Relaxed structures: HfSn4S6Se4

One point defect at a time was put into HfSn4S6Se4: S vacancy (site 3 of 6); S vacancy (site 4 of 6); Se vacancy (site 3 of 4). The perfect cell has 45 atoms. Its lattice was held, and the atoms relaxed.

HfSn4S6Se4 (P3m1), relaxed in rVV10:
{"group": "P3m1", "cell": {"a": 3.791, "c": 29.743}, "sites": [["Hf", "1a", 0, 0, 0.3951], ["S", "1b", "1/3", "2/3", 0.1447], ["S", "1b", "1/3", "2/3", 0.9515], ["S", "1c", "2/3", "1/3", 0.0506], ["S", "1c", "2/3", "1/3", 0.2438], ["S", "1c", "2/3", "1/3", 0.6554], ["S", "1c", "2/3", "1/3", 0.8577], ["Se", "1b", "1/3", "2/3", 0.3417], ["Se", "1b", "1/3", "2/3", 0.5501], ["Se", "1b", "1/3", "2/3", 0.7526], ["Se", "1c", "2/3", "1/3", 0.4486], ["Sn", "1a", 0, 0, 0.001], ["Sn", "1a", 0, 0, 0.1941], ["Sn", "1a", 0, 0, 0.6054], ["Sn", "1a", 0, 0, 0.8078]]}

A neutral S vacancy (site 3 of 6) in HfSn4S6Se4 (P3m1), 45-atom cell, relaxed in r2SCAN+D3(BJ):
44
Lattice="0 -6.429 0 5.5677 -3.2145 0 0 0 30.2347" pbc="T T T"
Sn 3.858 -6.512 0.003
Sn 1.998 -3.296 0.007
Sn 0.146 -0.084 0.003
S 3.867 -4.375 1.446
S 0.147 -4.363 1.451
S 1.997 -1.159 1.451
S 2.054 -5.33 4.349
S 3.788 -2.328 4.349
S 0.132 -2.218 4.798
Sn 3.696 -6.701 5.665
Sn 0.228 -6.278 5.665
Sn 1.98 -3.285 6.466
S 5.222 -7.741 7.379
S 1.892 -7.079 7.379
Se 1.668 -5.239 10.381
Se 5.379 -5.248 10.358
Se 3.516 -2.038 10.381
Hf 5.377 -9.532 11.943
Hf 3.52 -6.319 11.943
Hf 1.665 -3.103 11.956
Se 1.666 -7.388 13.522
Se 5.375 -7.391 13.522
Se 3.529 -4.18 13.524
Se 1.797 -5.322 16.654
Se 5.509 -5.323 16.654
Se 3.652 -2.108 16.654
Sn 5.513 -9.611 18.257
Sn 3.657 -6.397 18.257
Sn 1.801 -3.182 18.258
S 1.806 -7.471 19.71
S 5.518 -7.471 19.71
S 3.662 -4.257 19.71
Se 3.774 -8.607 22.774
Se 1.918 -5.392 22.774
Se 0.062 -2.178 22.774
Sn 0.066 -6.466 24.377
Sn 3.778 -6.467 24.377
Sn 1.922 -3.252 24.377
S 1.926 -7.54 25.827
S 0.07 -4.326 25.827
S 3.782 -4.326 25.828
S 1.998 -5.438 28.799
S 0.142 -2.224 28.792
S 3.853 -2.224 28.799

A neutral S vacancy (site 3 of 6) in HfSn4S6Se4 (P3m1), 45-atom cell, relaxed in rVV10:
44
Lattice="0 -6.5655 0 5.6859 -3.2827 0 0 0 29.7434" pbc="T T T"
Sn 3.945 -6.652 0.002
Sn 2.042 -3.367 0.005
Sn 0.153 -0.089 0.002
S 0.156 -4.455 1.481
S 3.957 -4.472 1.473
S 2.042 -1.189 1.481
S 2.092 -5.428 4.196
S 3.852 -2.38 4.196
S 0.13 -2.263 4.623
Sn 3.775 -6.837 5.521
Sn 0.228 -6.415 5.521
Sn 2.001 -3.343 6.347
S 5.321 -7.908 7.269
S 1.929 -7.218 7.269
Se 5.493 -5.359 10.131
Se 1.703 -5.347 10.163
Se 3.588 -2.083 10.163
Hf 5.49 -9.733 11.736
Hf 3.594 -6.452 11.736
Hf 1.697 -3.168 11.751
Se 1.699 -7.543 13.332
Se 5.488 -7.547 13.332
Se 3.605 -4.269 13.333
Se 1.829 -5.432 16.35
Se 5.62 -5.433 16.349
Se 3.724 -2.15 16.35
Sn 5.627 -9.814 17.993
Sn 3.732 -6.531 17.993
Sn 1.836 -3.248 17.994
S 1.845 -7.629 19.48
S 5.635 -7.63 19.48
S 3.74 -4.347 19.479
Se 3.858 -8.792 22.364
Se 1.963 -5.509 22.364
Se 0.068 -2.227 22.365
Sn 0.075 -6.608 24.008
Sn 3.866 -6.608 24.008
Sn 1.971 -3.326 24.008
S 1.977 -7.706 25.49
S 0.081 -4.424 25.49
S 3.871 -4.423 25.491
S 3.938 -8.838 28.278
S 2.043 -5.556 28.278
S 0.148 -2.273 28.267

A neutral S vacancy (site 4 of 6) in HfSn4S6Se4 (P3m1), 45-atom cell, relaxed in r2SCAN+D3(BJ):
44
Lattice="0 -6.429 0 5.5677 -3.2145 0 0 0 30.2347" pbc="T T T"
Sn 3.641 -6.389 0.018
Sn 1.785 -3.175 0.02
Sn 5.497 -3.175 0.018
S 5.5 -7.463 1.463
S 3.645 -4.248 1.463
S 1.789 -1.033 1.463
S 1.874 -5.369 4.463
S 0.018 -2.154 4.463
S 3.73 -2.154 4.463
Sn 3.733 -6.442 5.905
Sn 1.877 -3.228 5.905
Sn 0.022 -0.013 5.905
S 0.025 -4.301 7.351
S 3.737 -4.301 7.351
S 1.881 -1.087 7.351
Se 1.965 -5.42 10.39
Se 0.109 -2.207 10.39
Se 3.82 -2.208 10.39
Hf 0.111 -6.492 11.961
Hf 3.821 -6.495 11.961
Hf 1.964 -3.278 11.967
Se 3.827 -4.354 13.535
Se 0.109 -4.349 13.541
Se 1.964 -1.136 13.541
Se 2.079 -5.304 16.587
Se 3.776 -2.364 16.587
Se 0.248 -2.287 17.022
Sn 3.736 -6.717 18.063
Sn 0.261 -6.308 18.063
Sn 2.064 -3.336 18.849
S 5.26 -7.779 19.77
S 1.942 -7.097 19.77
Se 5.389 -5.255 22.751
Se 1.679 -5.234 22.774
Se 3.516 -2.053 22.774
Sn 3.532 -6.322 24.363
Sn 1.678 -3.113 24.388
Sn 5.384 -3.114 24.363
S 1.674 -7.392 25.819
S 5.382 -7.399 25.819
S 3.549 -4.193 25.829
S 1.781 -5.315 28.811
S 5.494 -5.316 28.811
S 3.637 -2.101 28.811

A neutral S vacancy (site 4 of 6) in HfSn4S6Se4 (P3m1), 45-atom cell, relaxed in rVV10:
44
Lattice="0 -6.5655 0 5.6859 -3.2827 0 0 0 29.7434" pbc="T T T"
Sn 3.725 -6.529 0.023
Sn 1.829 -3.246 0.026
Sn 5.621 -3.246 0.023
S 1.836 -7.624 1.499
S 5.624 -7.627 1.499
S 3.732 -4.344 1.498
S 1.91 -5.48 4.296
S 0.015 -2.198 4.296
S 3.805 -2.198 4.296
Sn 3.81 -6.578 5.768
Sn 1.915 -3.295 5.768
Sn 0.02 -0.012 5.768
S 0.025 -4.393 7.244
S 3.816 -4.393 7.245
S 1.921 -1.109 7.244
Se 2.012 -5.537 10.159
Se 0.117 -2.257 10.159
Se 3.905 -2.258 10.159
Hf 0.119 -6.631 11.744
Hf 3.906 -6.637 11.744
Hf 2.01 -3.35 11.754
Se 0.115 -4.444 13.343
Se 3.915 -4.45 13.334
Se 2.01 -1.162 13.343
Se 2.1 -5.377 16.287
Se 3.81 -2.415 16.287
Se 0.256 -2.337 16.704
Sn 3.802 -6.843 17.771
Sn 0.245 -6.438 17.771
Sn 2.069 -3.384 18.64
S 5.342 -7.939 19.524
S 1.964 -7.224 19.524
Se 5.515 -5.374 22.348
Se 1.729 -5.335 22.383
Se 3.589 -2.114 22.383
Sn 3.621 -6.46 24.004
Sn 5.509 -3.19 24.004
Sn 1.727 -3.186 24.051
S 5.504 -7.567 25.498
S 1.723 -7.55 25.498
S 3.649 -4.296 25.513
S 1.823 -5.429 28.294
S 5.617 -5.432 28.296
S 3.717 -2.148 28.294

A neutral Se vacancy (site 3 of 4) in HfSn4S6Se4 (P3m1), 45-atom cell, relaxed in r2SCAN+D3(BJ):
44
Lattice="0 -6.429 0 5.5677 -3.2145 0 0 0 30.2347" pbc="T T T"
Sn 3.711 -6.48 0.035
Sn 1.855 -3.266 0.035
Sn 5.567 -3.266 0.035
S 5.567 -7.547 1.481
S 3.711 -4.333 1.481
S 1.855 -1.118 1.481
S 3.711 -8.504 4.466
S 1.855 -5.29 4.466
S 5.567 -5.29 4.466
Sn 5.567 -9.571 5.907
Sn 3.711 -6.356 5.907
Sn 1.855 -3.142 5.907
S 1.855 -7.423 7.353
S 5.567 -7.423 7.353
S 3.711 -4.208 7.353
Se 3.708 -8.353 10.394
Se 1.857 -5.138 10.394
Se 5.567 -5.145 10.393
Hf 5.567 -9.421 11.957
Hf 3.711 -6.209 11.968
Hf 1.855 -2.995 11.968
Se 1.847 -7.28 13.537
Se 3.718 -4.066 13.537
Se 5.567 -7.283 13.554
Se 3.424 -8.364 16.615
Se 2.141 -5.15 16.615
Sn 5.567 -3.417 17.725
Sn 3.52 -6.542 18.489
Sn 2.045 -3.327 18.489
S 5.567 -7.686 19.444
S 3.781 -4.447 19.819
S 1.784 -1.232 19.819
Se 1.849 -5.522 22.807
Se 5.567 -5.527 22.809
Se 3.717 -2.307 22.807
Sn 3.711 -6.591 24.409
Sn 1.855 -3.377 24.409
Sn 5.567 -3.374 24.412
S 5.567 -7.656 25.866
S 3.71 -4.444 25.861
S 1.856 -1.23 25.861
S 1.855 -5.413 28.829
S 5.567 -5.413 28.829
S 3.711 -2.199 28.829

A neutral Se vacancy (site 3 of 4) in HfSn4S6Se4 (P3m1), 45-atom cell, relaxed in rVV10:
44
Lattice="0 -6.5655 0 5.6859 -3.2827 0 0 0 29.7434" pbc="T T T"
Sn 3.789 -6.621 0.034
Sn 1.894 -3.338 0.034
Sn 5.685 -3.338 0.034
S 5.685 -7.707 1.509
S 3.789 -4.425 1.51
S 1.894 -1.142 1.51
S 3.789 -8.697 4.302
S 1.894 -5.414 4.302
S 5.685 -5.415 4.302
Sn 5.685 -9.784 5.772
Sn 3.789 -6.501 5.772
Sn 1.894 -3.218 5.772
S 1.894 -7.587 7.25
S 5.685 -7.587 7.25
S 3.789 -4.304 7.25
Se 3.787 -8.531 10.164
Se 5.685 -5.257 10.163
Se 1.897 -5.248 10.164
Hf 5.685 -9.62 11.741
Hf 3.79 -6.342 11.753
Hf 1.893 -3.059 11.753
Se 1.884 -7.435 13.335
Se 3.799 -4.152 13.335
Se 5.685 -7.439 13.359
Se 3.49 -8.52 16.308
Se 2.194 -5.237 16.308
Sn 5.685 -3.45 17.449
Sn 3.604 -6.673 18.237
Sn 2.079 -3.39 18.237
S 5.685 -7.839 19.231
S 3.868 -4.524 19.58
S 1.816 -1.241 19.58
Se 5.685 -5.651 22.403
Se 1.883 -5.644 22.398
Se 3.8 -2.362 22.398
Sn 3.789 -6.734 24.042
Sn 1.894 -3.451 24.042
Sn 5.685 -3.447 24.046
S 5.685 -7.816 25.531
S 3.787 -4.54 25.524
S 1.897 -1.257 25.524
S 1.894 -5.534 28.307
S 5.685 -5.533 28.307
S 3.789 -2.251 28.307
